Ru2AgNiAl (I4mm)

Ru2AgNiAl was derived from Ru2AgCuAl (I4mm; itself made from Ru2Al3 by substitution) by replacing Cu by Ni.

How was it computed?
We optimised the atoms and lattice with plane-wave PBE in VASP, keeping the symmetry. For comparison we relaxed it with the machine-learned potential SevenNet-l3i5.

Computing times, on virtual CPUs of a shared server
Method | k-points | One run
PBE (VASP) | 12×12×12 | 2.9 min on 4 CPUs
SevenNet-l3i5 | n/a | under 1 s on 1 CPU
One run is the wall time to compute the 5-atom cell from scratch, at fixed geometry with those k-points, plus any analysis of its bands, orbitals and charges, which differs between methods.

A machine-learned potential finds that this structure, once disturbed, distorts and gains at least 22 meV per atom. The density of states is a broadened average over interpolated bands, and can be 20% or more from the value at the Fermi level itself. In a related crystal, the spin moment per atom still moved on a denser k-mesh. The spins were started parallel, and another order may lie lower.

Where are the atoms?
The crystal is tetragonal, I4mm (No. 107), with a = 2.729 Å, c = 18.801 Å. Its sites are Al 2a (0, 0, 0.7926); Ni 2a (0, 0, 0.2061); Ru 2a (0, 0, 0.3853), 2a (0, 0, 0.6156); Ag 2a (0, 0, 0.0004).

What does the calculation predict?
Property | Method and value
Formation energy (eV/atom) | PBE gives 0.097, SevenNet-l3i5 gives −0.004
Spin moment per atom (μB) | PBE gives 0.28
Volume per atom (Å³) | PBE gives 14.00, SevenNet-l3i5 gives 14.35
Bulk modulus (GPa) | SevenNet-l3i5 gives 184
Density of states at E_F (states/eV per atom) | PBE gives 1.24

It has no band gap in PBE, and the states at the Fermi level are mainly Ru d. Local-orbital LDA in the program SIESTA disagrees on the spin moment per atom, giving 0.00 μB.

What is known of its stability?
At 0 K, SevenNet-l3i5 finds it unstable, with imaginary vibration in a supercell of 80 atoms (down to 74i cm⁻¹). In PBE it is unstable against its elements.